Crystal record: Sn2PAs (R3m)

Sn2PAs was modelled from Ga2PAs (R3m) by replacing Ga by Sn.

Structure relaxed by r2SCAN in the program VASP. Also run on that structure: the hybrid HSE06 (VASP). Relaxed separately: PBEsol (Quantum ESPRESSO).

Computing times, on virtual CPUs of a shared Intel Xeon server
Method | k-points | One run
r2SCAN (VASP) | 9×9×9 | not given
PBEsol (Quantum ESPRESSO) | 9×9×9 | 3.2 min on 4 CPUs
r2SCAN+D3(BJ) (GPAW) | 9×9×9 | not given
TM (VASP) | 9×9×9 | not given
HSE06 (VASP) | 5×5×5 | not given
M06-HF (VASP) | 5×5×5 | not given
One run is the wall time to compute the 4-atom cell from scratch, at fixed geometry with those k-points, plus any analysis of its bands, orbitals and charges, which differs between methods.

The cell's proportions changed by 38% as it relaxed. A machine-learned potential finds that this structure, once disturbed, distorts and gains at least 31 meV per atom. The formation energy's elemental references include orthorhombic P.

data_Sn2PAs
_symmetry_space_group_name_H-M 'R3m'
_symmetry_Int_Tables_number 160
_cell_length_a 4.023
_cell_length_b 4.023
_cell_length_c 28.329
_cell_angle_alpha 90
_cell_angle_beta 90
_cell_angle_gamma 120
loop_
_atom_site_label
_atom_site_fract_x
_atom_site_fract_y
_atom_site_fract_z
P1 0 0 0.8961
Sn1 0 0 0.9848
Sn2 0 0 0.518
As1 0 0 0.3611

Property | r2SCAN | HSE06 | PBEsol
Band gap (eV) | 0.95 | 1.27 | 0.34
Formation energy (eV/atom) | −0.002 | n/a | 0.053
Volume per atom (Å³) | 33.08 | n/a | 31.15
Harmonic-mean electron mass (m_e) | 0.412 | n/a | 0.371
Harmonic-mean hole mass (m_e) | 0.53 | n/a | 0.38
Highest TO phonon at Γ (cm⁻¹) | n/a | n/a | 364

In r2SCAN the gap is indirect; the valence edge is mainly Sn p, P p and As p. M06-HF typically makes a semiconductor's gap 4.5 eV too wide. The hybrid M06-HF in the program VASP disagrees on the band gap, giving 5.37 eV.

At 0 K, PBEsol finds almost no stiffness against one strain.